Relaxed structures: Li5NCl2

A uniaxial stress strained Li5NCl2 along [1-100]. Positive strain is tensile. Indices refer to the conventional cell of the ordered crystal (R-3m). The atoms and the rest of the lattice relaxed, so that the only stress is the imposed one.

Li5NCl2 (R-3m), relaxed in r2SCAN (our DFT code):
{"group": "R-3m", "cell": {"a": 3.623, "c": 28.562}, "sites": [["Cl", "6c", 0, 0, 0.2183], ["Li", "3b", 0, 0, 0.5], ["Li", "6c", 0, 0, 0.0667], ["Li", "6c", 0, 0, 0.3257], ["N", "3a", 0, 0, 0]]}

Li5NCl2 (R-3m), relaxed in PBEsol+D3(BJ) (VASP):
{"group": "R-3m", "cell": {"a": 3.542, "c": 27.687}, "sites": [["Cl", "6c", 0, 0, 0.218], ["Li", "3b", 0, 0, 0.5], ["Li", "6c", 0, 0, 0.0679], ["Li", "6c", 0, 0, 0.3239], ["N", "3a", 0, 0, 0]]}

Li5NCl2 (R-3m), relaxed in r2SCAN+D3(BJ)-ATM (our DFT code):
{"group": "R-3m", "cell": {"a": 3.597, "c": 28.292}, "sites": [["Cl", "6c", 0, 0, 0.2184], ["Li", "3b", 0, 0, 0.5], ["Li", "6c", 0, 0, 0.067], ["Li", "6c", 0, 0, 0.3253], ["N", "3a", 0, 0, 0]]}

Li5NCl2 (R-3m), -1.5% uniaxial strain along [1-100], relaxed in r2SCAN (our DFT code):
{"group": "C2/m", "cell": {"a": 6.181, "b": 3.636, "c": 9.762, "beta": 102.17}, "sites": [["Cl", "4i", 0.2192, 0, 0.6551], ["Li", "2d", 0, 0.5, 0.5], ["Li", "4i", 0.068, 0, 0.1998], ["Li", "4i", 0.1755, 0.5, 0.0231], ["N", "2a", 0, 0, 0]]}

Li5NCl2 (R-3m), -1.5% uniaxial strain along [1-100], relaxed in PBEsol (our DFT code):
{"group": "C2/m", "cell": {"a": 6.15, "b": 3.618, "c": 9.705, "beta": 102.19}, "sites": [["Cl", "4i", 0.2186, 0, 0.6542], ["Li", "2d", 0, 0.5, 0.5], ["Li", "4i", 0.0687, 0, 0.2007], ["Li", "4i", 0.1762, 0.5, 0.0253], ["N", "2a", 0, 0, 0]]}

Li5NCl2 (R-3m), -1.5% uniaxial strain along [1-100], relaxed in r2SCAN+D3(BJ)-ATM (our DFT code):
{"group": "C2/m", "cell": {"a": 6.136, "b": 3.61, "c": 9.672, "beta": 102.22}, "sites": [["Cl", "4i", 0.2191, 0, 0.6552], ["Li", "2d", 0, 0.5, 0.5], ["Li", "4i", 0.0685, 0, 0.2006], ["Li", "4i", 0.1758, 0.5, 0.0244], ["N", "2a", 0, 0, 0]]}

Li5NCl2 (R-3m), -1.5% uniaxial strain along [1-100], relaxed in optB88-vdW (SIESTA):
{"group": "C2/m", "cell": {"a": 6.252, "b": 3.677, "c": 9.861, "beta": 102.26}, "sites": [["Cl", "4i", 0.2181, 0, 0.6534], ["Li", "2d", 0, 0.5, 0.5], ["Li", "4i", 0.069, 0, 0.2015], ["Li", "4i", 0.1756, 0.5, 0.024], ["N", "2a", 0, 0, 0]]}

Li5NCl2 (R-3m), -0.75% uniaxial strain along [1-100], relaxed in r2SCAN (our DFT code):
{"group": "C2/m", "cell": {"a": 6.228, "b": 3.629, "c": 9.755, "beta": 102.28}, "sites": [["Cl", "4i", 0.2188, 0, 0.6551], ["Li", "2d", 0, 0.5, 0.5], ["Li", "4i", 0.0673, 0, 0.1999], ["Li", "4i", 0.1749, 0.5, 0.0229], ["N", "2a", 0, 0, 0]]}

Li5NCl2 (R-3m), -0.75% uniaxial strain along [1-100], relaxed in PBEsol (our DFT code):
{"group": "C2/m", "cell": {"a": 6.197, "b": 3.611, "c": 9.696, "beta": 102.29}, "sites": [["Cl", "4i", 0.2184, 0, 0.6542], ["Li", "2d", 0, 0.5, 0.5], ["Li", "4i", 0.0678, 0, 0.2009], ["Li", "4i", 0.1756, 0.5, 0.025], ["N", "2a", 0, 0, 0]]}

Li5NCl2 (R-3m), -0.75% uniaxial strain along [1-100], relaxed in r2SCAN+D3(BJ)-ATM (our DFT code):
{"group": "C2/m", "cell": {"a": 6.183, "b": 3.603, "c": 9.664, "beta": 102.31}, "sites": [["Cl", "4i", 0.2188, 0, 0.6551], ["Li", "2d", 0, 0.5, 0.5], ["Li", "4i", 0.0677, 0, 0.2007], ["Li", "4i", 0.1753, 0.5, 0.0242], ["N", "2a", 0, 0, 0]]}

Li5NCl2 (R-3m), -0.75% uniaxial strain along [1-100], relaxed in optB88-vdW (SIESTA):
{"group": "C2/m", "cell": {"a": 6.299, "b": 3.671, "c": 9.851, "beta": 102.34}, "sites": [["Cl", "4i", 0.2179, 0, 0.6533], ["Li", "2d", 0, 0.5, 0.5], ["Li", "4i", 0.0681, 0, 0.2017], ["Li", "4i", 0.1751, 0.5, 0.0237], ["N", "2a", 0, 0, 0]]}

Li5NCl2 (R-3m), +0.75% uniaxial strain along [1-100], relaxed in r2SCAN (our DFT code):
{"group": "C2/m", "cell": {"a": 6.322, "b": 3.616, "c": 9.741, "beta": 102.52}, "sites": [["Cl", "4i", 0.2178, 0, 0.655], ["Li", "2d", 0, 0.5, 0.5], ["Li", "4i", 0.0661, 0, 0.2002], ["Li", "4i", 0.1736, 0.5, 0.0227], ["N", "2a", 0, 0, 0]]}

Li5NCl2 (R-3m), +0.75% uniaxial strain along [1-100], relaxed in PBEsol (our DFT code):
{"group": "C2/m", "cell": {"a": 6.29, "b": 3.598, "c": 9.68, "beta": 102.53}, "sites": [["Cl", "4i", 0.2177, 0, 0.6541], ["Li", "2d", 0, 0.5, 0.5], ["Li", "4i", 0.0663, 0, 0.2013], ["Li", "4i", 0.1743, 0.5, 0.0247], ["N", "2a", 0, 0, 0]]}

Li5NCl2 (R-3m), +0.75% uniaxial strain along [1-100], relaxed in r2SCAN+D3(BJ)-ATM (our DFT code):
{"group": "C2/m", "cell": {"a": 6.277, "b": 3.59, "c": 9.649, "beta": 102.53}, "sites": [["Cl", "4i", 0.218, 0, 0.6551], ["Li", "2d", 0, 0.5, 0.5], ["Li", "4i", 0.0663, 0, 0.201], ["Li", "4i", 0.174, 0.5, 0.0239], ["N", "2a", 0, 0, 0]]}

Li5NCl2 (R-3m), +0.75% uniaxial strain along [1-100], relaxed in optB88-vdW (SIESTA):
{"group": "C2/m", "cell": {"a": 6.394, "b": 3.658, "c": 9.831, "beta": 102.5}, "sites": [["Cl", "4i", 0.2176, 0, 0.6532], ["Li", "2d", 0, 0.5, 0.5], ["Li", "4i", 0.0665, 0, 0.2021], ["Li", "4i", 0.1738, 0.5, 0.0232], ["N", "2a", 0, 0, 0]]}

Li5NCl2 (R-3m), +1.5% uniaxial strain along [1-100], relaxed in r2SCAN (our DFT code):
{"group": "C2/m", "cell": {"a": 6.369, "b": 3.609, "c": 9.735, "beta": 102.65}, "sites": [["Cl", "4i", 0.2173, 0, 0.655], ["Li", "2d", 0, 0.5, 0.5], ["Li", "4i", 0.0657, 0, 0.2004], ["Li", "4i", 0.1728, 0.5, 0.0226], ["N", "2a", 0, 0, 0]]}

Li5NCl2 (R-3m), +1.5% uniaxial strain along [1-100], relaxed in PBEsol (our DFT code):
{"group": "C2/m", "cell": {"a": 6.337, "b": 3.591, "c": 9.673, "beta": 102.66}, "sites": [["Cl", "4i", 0.2172, 0, 0.6541], ["Li", "2d", 0, 0.5, 0.5], ["Li", "4i", 0.0657, 0, 0.2014], ["Li", "4i", 0.1736, 0.5, 0.0246], ["N", "2a", 0, 0, 0]]}

Li5NCl2 (R-3m), +1.5% uniaxial strain along [1-100], relaxed in PBEsol+D3(BJ) (VASP):
{"group": "C2/m", "cell": {"a": 6.226, "b": 3.53, "c": 9.434, "beta": 102.69}, "sites": [["Cl", "4i", 0.2175, 0, 0.6539], ["Li", "2d", 0, 0.5, 0.5], ["Li", "4i", 0.066, 0, 0.2042], ["Li", "4i", 0.175, 0.5, 0.0281], ["N", "2a", 0, 0, 0]]}

Li5NCl2 (R-3m), +1.5% uniaxial strain along [1-100], relaxed in r2SCAN+D3(BJ)-ATM (our DFT code):
{"group": "C2/m", "cell": {"a": 6.323, "b": 3.584, "c": 9.642, "beta": 102.66}, "sites": [["Cl", "4i", 0.2175, 0, 0.6551], ["Li", "2d", 0, 0.5, 0.5], ["Li", "4i", 0.0657, 0, 0.2012], ["Li", "4i", 0.1733, 0.5, 0.0238], ["N", "2a", 0, 0, 0]]}

Li5NCl2 (R-3m), +1.5% uniaxial strain along [1-100], relaxed in optB88-vdW (SIESTA):
{"group": "C2/m", "cell": {"a": 6.442, "b": 3.651, "c": 9.824, "beta": 102.62}, "sites": [["Cl", "4i", 0.2172, 0, 0.6532], ["Li", "2d", 0, 0.5, 0.5], ["Li", "4i", 0.0659, 0, 0.2022], ["Li", "4i", 0.173, 0.5, 0.023], ["N", "2a", 0, 0, 0]]}

Li5NCl2 (R-3m), +1.5% uniaxial strain along [1-100], other dimensions held, relaxed in r2SCAN (our DFT code):
{"group": "C2/m", "cell": {"a": 6.369, "b": 3.623, "c": 9.754, "beta": 102.57}, "sites": [["Cl", "4i", 0.2175, 0, 0.655], ["Li", "2d", 0, 0.5, 0.5], ["Li", "4i", 0.0658, 0, 0.2001], ["Li", "4i", 0.173, 0.5, 0.0223], ["N", "2a", 0, 0, 0]]}

Li5NCl2 (R-3m), +1.5% uniaxial strain along [1-100], other dimensions held, relaxed in PBEsol (our DFT code):
{"group": "C2/m", "cell": {"a": 6.337, "b": 3.605, "c": 9.694, "beta": 102.59}, "sites": [["Cl", "4i", 0.2174, 0, 0.6541], ["Li", "2d", 0, 0.5, 0.5], ["Li", "4i", 0.0659, 0, 0.2012], ["Li", "4i", 0.1737, 0.5, 0.0243], ["N", "2a", 0, 0, 0]]}

Li5NCl2 (R-3m), +1.5% uniaxial strain along [1-100], other dimensions held, relaxed in r2SCAN+D3(BJ)-ATM (our DFT code):
{"group": "C2/m", "cell": {"a": 6.323, "b": 3.597, "c": 9.664, "beta": 102.6}, "sites": [["Cl", "4i", 0.2176, 0, 0.6551], ["Li", "2d", 0, 0.5, 0.5], ["Li", "4i", 0.0659, 0, 0.201], ["Li", "4i", 0.1735, 0.5, 0.0235], ["N", "2a", 0, 0, 0]]}

Li5NCl2 (R-3m), +1.5% uniaxial strain along [1-100], other dimensions held, relaxed in optB88-vdW (SIESTA):
{"group": "C2/m", "cell": {"a": 6.442, "b": 3.664, "c": 9.847, "beta": 102.6}, "sites": [["Cl", "4i", 0.2172, 0, 0.6532], ["Li", "2d", 0, 0.5, 0.5], ["Li", "4i", 0.0662, 0, 0.202], ["Li", "4i", 0.1732, 0.5, 0.0228], ["N", "2a", 0, 0, 0]]}
